Relaxed structures: C3S8

In C3S8, every S atom was replaced by O or Se. Each began in the structure of C3S8, and the atoms and the lattice relaxed within its symmetry.

C3S8 (P-1), relaxed in HSE06+D3 (VASP):
{"group": "P-1", "cell": {"a": 4.572, "b": 9.175, "c": 12.063, "alpha": 100.69, "beta": 97.16, "gamma": 91.78}, "sites": [["C", "2i", 0.2993, 0.141, 0.2073], ["C", "2i", 0.3345, 0.2084, 0.3188], ["C", "2i", 0.3594, 0.0271, 0.6879], ["S", "2i", 0.0815, 0.1969, 0.0945], ["S", "2i", 0.1491, 0.1583, 0.6557], ["S", "2i", 0.1634, 0.5531, 0.1767], ["S", "2i", 0.1669, 0.3675, 0.3792], ["S", "2i", 0.3083, 0.3797, 0.0693], ["S", "2i", 0.3858, 0.5381, 0.3315], ["S", "2i", 0.4422, 0.8779, 0.5899], ["S", "2i", 0.4805, 0.9793, 0.1762]]}

C3Se8 (P-1), relaxed in rVV10 (our DFT code):
{"group": "P-1", "cell": {"a": 4.491, "b": 9.747, "c": 12.381, "alpha": 103.06, "beta": 95.74, "gamma": 92.56}, "sites": [["C", "2i", 0.2741, 0.1347, 0.2093], ["C", "2i", 0.3129, 0.2035, 0.3185], ["C", "2i", 0.3499, 0.0356, 0.6887], ["Se", "2i", 0.0199, 0.1873, 0.091], ["Se", "2i", 0.1192, 0.1736, 0.6536], ["Se", "2i", 0.1203, 0.3713, 0.3868], ["Se", "2i", 0.1476, 0.5819, 0.169], ["Se", "2i", 0.3212, 0.3743, 0.0493], ["Se", "2i", 0.4181, 0.5647, 0.3451], ["Se", "2i", 0.4357, 0.8763, 0.5802], ["Se", "2i", 0.4687, 0.962, 0.1664]]}

C3Se8 (P-1), relaxed in r2SCAN+rVV10 (our DFT code):
{"group": "P-1", "cell": {"a": 4.47, "b": 9.667, "c": 12.387, "alpha": 102.41, "beta": 95.95, "gamma": 92.81}, "sites": [["C", "2i", 0.279, 0.137, 0.2095], ["C", "2i", 0.3133, 0.204, 0.3182], ["C", "2i", 0.3539, 0.0337, 0.6876], ["Se", "2i", 0.0345, 0.1902, 0.091], ["Se", "2i", 0.1205, 0.3687, 0.3848], ["Se", "2i", 0.1247, 0.1702, 0.6526], ["Se", "2i", 0.1468, 0.5792, 0.1726], ["Se", "2i", 0.3276, 0.3808, 0.0567], ["Se", "2i", 0.4077, 0.5611, 0.3449], ["Se", "2i", 0.4434, 0.8776, 0.5816], ["Se", "2i", 0.4711, 0.9665, 0.1691]]}

C3Se8 (P-1), relaxed in LDA (CP2K):
{"group": "P-1", "cell": {"a": 4.341, "b": 9.409, "c": 12.021, "alpha": 102.26, "beta": 96.67, "gamma": 93.92}, "sites": [["C", "2i", 0.2693, 0.1386, 0.2082], ["C", "2i", 0.3077, 0.2064, 0.3204], ["C", "2i", 0.3551, 0.0343, 0.6873], ["Se", "2i", 0.0162, 0.1925, 0.0867], ["Se", "2i", 0.1112, 0.3721, 0.3889], ["Se", "2i", 0.1244, 0.1761, 0.6506], ["Se", "2i", 0.1278, 0.595, 0.1725], ["Se", "2i", 0.3303, 0.3935, 0.0571], ["Se", "2i", 0.4178, 0.5769, 0.3513], ["Se", "2i", 0.4373, 0.8759, 0.5765], ["Se", "2i", 0.464, 0.9657, 0.1652]]}
